Tetragonal LaIrAl5 from first principles

The starting structure is a calculated one from the Alexandria database (agm002134240).

Method
Structure relaxed by r2SCAN in our DFT code. Relaxed separately: PBEsol (our DFT code).

Computing times, on virtual CPUs of a shared AMD EPYC server
Method | k-points | One run
r2SCAN (our DFT code) | 9×9×5 | 35 s on 1 CPU
PBEsol (our DFT code) | 9×9×5 | 15 s on 1 CPU
SCAN+rVV10 (VASP) | 9×9×5 | not given
r2SCAN+SOC (our DFT code) | 9×9×5 | 51 s on 1 CPU
HSE06 (our DFT code) | 7×7×4 | 42 s on 2 CPUs
N12-SX (VASP) | 8×8×4 | not given
One run is the wall time to compute the 7-atom cell from scratch, at fixed geometry with those k-points, plus any analysis of its bands, orbitals and charges, which differs between methods. N12-SX (VASP) takes its exact exchange from every second k-point along each axis.

The resistivity is only the part that phonons cause in a perfect, ordered crystal, by the Boltzmann equation with harmonic phonons and no thermal expansion. In tests, half of 74 compounds measured 1.1 to 2 times r2SCAN's value, or 1.2 to 2.1 times PBEsol's, in part from their defects. A quarter measured more, carbides often several times as much, and a few about a third less than was computed. Spin-orbit coupling is left out, and can matter with Ir: in tests with Ta, W, Re, Ir and Pt, leaving it out put the resistivity 4 to 36% low. The mean over directions is the inverse of the mean conductivity, and is near a polycrystal's value.

Structure
{"space_group": "P4/mmm (No. 123)", "abc_angstrom": [4.364, 4.364, 7.109], "angles": [90, 90, 90], "sites": [["Al", "1c", 0.5, 0.5, 0], ["Al", "4i", 0, 0.5, 0.3129], ["La", "1a", 0, 0, 0], ["Ir", "1b", 0, 0, 0.5]]}

Properties
Formation energy (eV/atom): r2SCAN gives −0.626, PBEsol gives −0.574
Volume per atom (Å³): r2SCAN gives 19.34, PBEsol gives 19.04
Resistivity from phonons at 300 K (mean over directions), in μΩ cm: r2SCAN gives 14.0, PBEsol gives 13.2
Bulk modulus (GPa): PBEsol gives 98

It has no band gap in r2SCAN, and the states at the Fermi level are mainly Al p and La d. It has none in HSE06 or N12-SX either. RPA@r2SCAN in the program VASP has no result, as it didn't converge within the allowed steps.

Stability
At 0 K, r2SCAN finds no imaginary vibration in a supercell of 126 atoms.